Ca2MgHg4Ga3 (P-4m2)

Ca2MgHg4Ga3 was derived from Ca2MgAu4Ga3 (P-4m2) by replacing Au by Hg.

The geometry is from r2SCAN (our DFT code, 500 eV cutoff) under symmetry constraints. Values from PBEsol (our DFT code), r2SCAN+SOC (our DFT code) and the machine-learned potential PET-OMat-S follow a separate relaxation.

Computing times, on virtual CPUs of a shared AMD EPYC server
Method | k-points | One run
r2SCAN (our DFT code) | 7×7×3 | 84 s on 1 CPU
r2SCAN (VASP) | 7×7×3 | not given
PBEsol (our DFT code) | 7×7×3 | 34 s on 1 CPU
rMS-RPBEl (VASP) | 7×7×3 | not given
r2SCAN+SOC (our DFT code) | 7×7×3 | 82 s on 2 CPUs
HSE06 (our DFT code) | 7×7×3 | 1.8 min on 6 CPUs
HSE12+SOC (our DFT code) | 7×7×3 | 3.7 min on 16 CPUs
PET-OMat-S | n/a | under 1 s on 1 CPU
One run is the wall time to compute the 10-atom cell from scratch, at fixed geometry with those k-points, plus any analysis of its bands, orbitals and charges, which differs between methods.

The density of states is a broadened average over interpolated bands, and can be 20% or more from the value at the Fermi level itself.

The crystal is tetragonal, P-4m2 (No. 115), with a = 4.423 Å, c = 11.699 Å. Its sites are Mg 1a (0, 0, 0); Ca 2g (0, 1/2, 0.2610); Ga 1b (1/2, 1/2, 0), 2g (1/2, 0, 0.3616); Hg 1c (1/2, 1/2, 1/2), 1d (0, 0, 1/2), 2g (1/2, 0, 0.1413).

Formation energy (eV/atom): r2SCAN gives −0.340, PBEsol gives −0.369, r2SCAN+SOC gives −0.400, PET-OMat-S gives −0.273
Volume per atom (Å³): r2SCAN gives 22.88, PBEsol gives 22.46, r2SCAN+SOC gives 22.60, PET-OMat-S gives 24.05
Bulk modulus (GPa): PBEsol gives 56
Density of states at E_F (states/eV per atom): r2SCAN gives 0.37, PBEsol gives 0.39, r2SCAN+SOC gives 0.37
Shear modulus (GPa): PBEsol gives 20
Debye temperature from elasticity (K): PBEsol gives 182
Highest phonon at Γ (cm⁻¹): PBEsol gives 224, PET-OMat-S gives 194

It has no band gap in r2SCAN. It has none in HSE06 or HSE12+SOC either.

At 0 K, PBEsol finds no imaginary vibration at the zone centre, though PET-OMat-S finds almost no stiffness against one strain.